Relaxed structures: WCr4Al

One point defect at a time was put into WCr4Al: W-on-Cr antisite; W vacancy; He interstitial. The perfect cell has 24 atoms. Its lattice was held, and the atoms relaxed.

A neutral W-on-Cr antisite in WCr4Al (F-43m), 24-atom cell, relaxed in r2SCAN:
{"group": "R3m", "cell": {"a": 9.503, "c": 11.639}, "sites": [["Al", "3a", 0, 0, 0.2484], ["Al", "9b", 0.1682, 0.3364, 0.5832], ["Cr", "9b", 0.0004, 0.5002, 0.625], ["Cr", "9b", 0.0852, 0.1703, 0.7961], ["Cr", "9b", 0.1697, 0.0848, 0.4535], ["Cr", "18c", 0.0842, 0.4172, 0.792], ["W", "3a", 0, 0, 0.0017], ["W", "3a", 0, 0, 0.6251], ["W", "9b", 0.0023, 0.5011, 0.9997]]}

A neutral W-on-Cr antisite in WCr4Al (F-43m), 24-atom cell, relaxed in PBEsol:
{"group": "R3m", "cell": {"a": 9.462, "c": 11.589}, "sites": [["Al", "3a", 0, 0, 0.2485], ["Al", "9b", 0.1683, 0.3366, 0.5832], ["Cr", "9b", 0.0004, 0.5002, 0.6249], ["Cr", "9b", 0.0852, 0.1704, 0.7962], ["Cr", "9b", 0.1695, 0.0847, 0.4535], ["Cr", "18c", 0.0844, 0.4173, 0.792], ["W", "3a", 0, 0, 0.0017], ["W", "3a", 0, 0, 0.6252], ["W", "9b", 0.0024, 0.5012, 0.9998]]}

A neutral W vacancy in WCr4Al (F-43m), 24-atom cell, relaxed in r2SCAN:
{"group": "P-43m", "cell": {"a": 6.72}, "sites": [["Al", "4e", 0.2475, 0.2475, 0.7525], ["Cr", "4e", 0.3759, 0.3759, 0.3759], ["Cr", "12i", 0.1259, 0.1259, 0.3762], ["W", "3c", 0, 0.5, 0.5]]}

A neutral W vacancy in WCr4Al (F-43m), 24-atom cell, relaxed in PBEsol:
{"group": "P-43m", "cell": {"a": 6.691}, "sites": [["Al", "4e", 0.2467, 0.2467, 0.7533], ["Cr", "4e", 0.3762, 0.3762, 0.3762], ["Cr", "12i", 0.1258, 0.1258, 0.3765], ["W", "3c", 0, 0.5, 0.5]]}

A neutral He interstitial in WCr4Al (F-43m), 24-atom cell, relaxed in r2SCAN:
25
Lattice="0 6.7198 0 0 0 6.7198 6.7198 0 0" pbc="T T T"
W 3.353 3.353 0.026
W 6.592 6.592 0.027
Cr 5.803 4.143 0.835
Cr 4.143 5.803 0.835
Cr 2.544 0.682 0.95
Cr 0.682 2.544 0.95
Al 4.973 1.613 1.696
Al 1.613 4.973 1.696
Cr 0.753 0.753 2.499
Cr 2.473 2.473 2.499
Cr 4.141 4.141 2.557
Cr 5.805 5.805 2.557
W 6.633 3.313 3.358
W 3.313 6.633 3.358
Cr 5.819 0.775 4.216
Cr 4.127 2.451 4.215
Cr 2.451 4.127 4.215
Cr 0.775 5.819 4.216
Al 1.614 1.614 4.727
Al 4.972 4.972 5.043
Cr 4.128 0.778 5.879
Cr 5.816 2.448 5.879
Cr 0.778 4.128 5.879
Cr 2.448 5.816 5.879
He 1.609 1.609 6.647

A neutral He interstitial in WCr4Al (F-43m), 24-atom cell, relaxed in PBEsol:
25
Lattice="0 6.6909 0 0 0 6.6909 6.6909 0 0" pbc="T T T"
W 3.336 3.336 0.019
W 6.565 6.565 0.02
Cr 5.777 4.126 0.83
Cr 4.126 5.777 0.83
Cr 2.532 0.68 0.949
Cr 0.68 2.532 0.949
Al 4.952 1.606 1.685
Al 1.606 4.952 1.685
Cr 0.75 0.75 2.492
Cr 2.463 2.463 2.492
Cr 4.121 4.121 2.545
Cr 5.781 5.781 2.546
W 6.604 3.299 3.345
W 3.299 6.604 3.345
Cr 5.793 0.77 4.194
Cr 4.111 2.442 4.194
Cr 2.442 4.111 4.194
Cr 0.77 5.793 4.194
Al 1.607 1.607 4.713
Al 4.951 4.951 5.021
Cr 4.108 0.773 5.855
Cr 5.795 2.439 5.855
Cr 0.773 4.108 5.855
Cr 2.439 5.795 5.855
He 1.601 1.601 6.628
